Relaxed structures: ReSTe

Films of ReSTe with (001) faces were cut to different thicknesses. Each has the bulk's composition, and bare surfaces. The in-plane lattice was held at the bulk's, and all atoms relaxed.

The (001) surface of ReSTe (F-43m), 5.0 Å film, relaxed in r2SCAN (VASP):
12
Lattice="7.1681 0 0 0 7.1681 0 0 0 15.6136" pbc="T T F"
Te 0 2.041 6.132
Te 0 5.127 6.132
S 3.584 1.775 6.486
S 3.584 5.393 6.486
Re 2.175 3.584 6.862
Re 4.993 3.584 6.862
Re 3.584 2.175 8.752
Re 3.584 4.993 8.752
S 1.775 3.584 9.127
S 5.393 3.584 9.127
Te 2.041 0 9.482
Te 5.127 0 9.482

The (001) surface of ReSTe (F-43m), 10.0 Å film, relaxed in r2SCAN (VASP):
24
Lattice="7.1681 0 0 0 7.1681 0 0 0 20.6292" pbc="T T F"
Te 0 2.027 6.21
Te 0 5.141 6.21
S 3.584 1.788 6.465
S 3.584 5.381 6.465
Re 2.173 3.584 6.898
Re 4.995 3.584 6.898
Re 3.584 2.18 8.806
Re 3.584 4.989 8.806
Te 1.835 0 9.036
Te 5.334 0 9.036
S 1.743 3.584 9.13
S 5.425 3.584 9.13
S 0 1.841 11.499
S 0 5.327 11.499
Te 3.584 1.749 11.593
Te 3.584 5.419 11.593
Re 1.404 0 11.824
Re 5.764 0 11.824
Re 0 1.411 13.732
Re 0 5.757 13.732
S 1.797 0 14.165
S 5.372 0 14.165
Te 1.557 3.584 14.419
Te 5.611 3.584 14.419

The (001) surface of ReSTe (F-43m), 15.0 Å film, relaxed in r2SCAN (VASP):
36
Lattice="7.1681 0 0 0 7.1681 0 0 0 25.6448" pbc="T T F"
Te 0 2.013 6.145
Te 0 5.155 6.145
S 3.584 1.782 6.43
S 3.584 5.386 6.43
Re 2.173 3.584 6.848
Re 4.995 3.584 6.848
Re 3.584 2.178 8.769
Re 3.584 4.99 8.769
Te 1.823 0 9.041
Te 5.345 0 9.041
S 1.743 3.584 9.079
S 5.425 3.584 9.079
Te 3.584 1.741 11.548
S 0 1.842 11.509
S 0 5.326 11.509
Te 3.584 5.428 11.548
Re 1.396 0 11.841
Re 5.772 0 11.841
Re 0 1.396 13.804
Re 0 5.772 13.804
S 1.842 0 14.135
S 5.326 0 14.135
Te 1.741 3.584 14.097
Te 5.428 3.584 14.097
S 3.584 1.743 16.565
Te 0 1.823 16.604
Te 0 5.345 16.604
S 3.584 5.425 16.565
Re 2.178 3.584 16.876
Re 4.99 3.584 16.876
Re 3.584 2.173 18.797
Re 3.584 4.995 18.797
S 1.782 3.584 19.215
S 5.386 3.584 19.215
Te 2.013 0 19.5
Te 5.155 0 19.5
